Relaxed structures: TiNi15Al4

Biaxial strain was applied to TiNi15Al4 in the (110) plane. Positive strain is tensile. The atoms and the rest of the lattice relaxed, so that the only stress is the imposed one.

TiNi15Al4 (P4/mmm), relaxed in PBEsol (VASP):
{"group": "P4/mmm", "cell": {"a": 3.531, "c": 17.56}, "sites": [["Al", "2g", 0, 0, 0.2018], ["Al", "2g", 0, 0, 0.4001], ["Ni", "1c", 0.5, 0.5, 0], ["Ni", "2e", 0, 0.5, 0.5], ["Ni", "2h", 0.5, 0.5, 0.2011], ["Ni", "2h", 0.5, 0.5, 0.4004], ["Ni", "4i", 0, 0.5, 0.1013], ["Ni", "4i", 0, 0.5, 0.3006], ["Ti", "1a", 0, 0, 0]]}

TiNi15Al4 (P4/mmm), relaxed in LAK (VASP):
{"group": "P4/mmm", "cell": {"a": 3.585, "c": 17.875}, "sites": [["Al", "2g", 0, 0, 0.2022], ["Al", "2g", 0, 0, 0.4002], ["Ni", "1c", 0.5, 0.5, 0], ["Ni", "2e", 0, 0.5, 0.5], ["Ni", "2h", 0.5, 0.5, 0.2015], ["Ni", "2h", 0.5, 0.5, 0.4003], ["Ni", "4i", 0, 0.5, 0.1022], ["Ni", "4i", 0, 0.5, 0.3005], ["Ti", "1a", 0, 0, 0]]}

TiNi15Al4 (P4/mmm), -0.75% biaxial strain in the (110) plane, relaxed in PBEsol (VASP):
{"group": "Cmmm", "cell": {"a": 4.957, "b": 5.022, "c": 17.428}, "sites": [["Al", "4k", 0, 0, 0.2019], ["Al", "4k", 0, 0, 0.4001], ["Ni", "2b", 0, 0.5, 0], ["Ni", "4f", 0.25, 0.25, 0.5], ["Ni", "4l", 0, 0.5, 0.2011], ["Ni", "4l", 0, 0.5, 0.4005], ["Ni", "8m", 0.25, 0.25, 0.1014], ["Ni", "8m", 0.25, 0.25, 0.3007], ["Ti", "2a", 0, 0, 0]]}

TiNi15Al4 (P4/mmm), +0.75% biaxial strain in the (110) plane, relaxed in PBEsol (VASP):
{"group": "Cmmm", "cell": {"a": 4.968, "b": 5.031, "c": 17.692}, "sites": [["Al", "4k", 0, 0, 0.2018], ["Al", "4k", 0, 0, 0.4001], ["Ni", "2b", 0, 0.5, 0], ["Ni", "4f", 0.25, 0.25, 0.5], ["Ni", "4l", 0, 0.5, 0.201], ["Ni", "4l", 0, 0.5, 0.4004], ["Ni", "8m", 0.25, 0.25, 0.1012], ["Ni", "8m", 0.25, 0.25, 0.3006], ["Ti", "2a", 0, 0, 0]]}

TiNi15Al4 (P4/mmm), +1.5% biaxial strain in the (110) plane, relaxed in PBEsol (VASP):
{"group": "Cmmm", "cell": {"a": 4.944, "b": 5.069, "c": 17.823}, "sites": [["Al", "4k", 0, 0, 0.2017], ["Al", "4k", 0, 0, 0.4001], ["Ni", "2b", 0, 0.5, 0], ["Ni", "4f", 0.25, 0.25, 0.5], ["Ni", "4l", 0, 0.5, 0.2009], ["Ni", "4l", 0, 0.5, 0.4003], ["Ni", "8m", 0.25, 0.25, 0.1011], ["Ni", "8m", 0.25, 0.25, 0.3005], ["Ti", "2a", 0, 0, 0]]}

TiNi15Al4 (P4/mmm), +1.5% biaxial strain in the (110) plane, relaxed in LAK (VASP):
{"group": "Cmmm", "cell": {"a": 5.02, "b": 5.146, "c": 18.15}, "sites": [["Al", "4k", 0, 0, 0.2027], ["Al", "4k", 0, 0, 0.4005], ["Ni", "2b", 0, 0.5, 0], ["Ni", "4f", 0.25, 0.25, 0.5], ["Ni", "4l", 0, 0.5, 0.2019], ["Ni", "4l", 0, 0.5, 0.4004], ["Ni", "8m", 0.25, 0.25, 0.1026], ["Ni", "8m", 0.25, 0.25, 0.3011], ["Ti", "2a", 0, 0, 0]]}

TiNi15Al4 (P4/mmm), +1.5% biaxial strain in the (110) plane, other dimensions held, relaxed in PBEsol (VASP):
{"group": "Cmmm", "cell": {"a": 4.994, "b": 5.069, "c": 17.823}, "sites": [["Al", "4k", 0, 0, 0.2017], ["Al", "4k", 0, 0, 0.4001], ["Ni", "2b", 0, 0.5, 0], ["Ni", "4f", 0.25, 0.25, 0.5], ["Ni", "4l", 0, 0.5, 0.2009], ["Ni", "4l", 0, 0.5, 0.4004], ["Ni", "8m", 0.25, 0.25, 0.1011], ["Ni", "8m", 0.25, 0.25, 0.3005], ["Ti", "2a", 0, 0, 0]]}
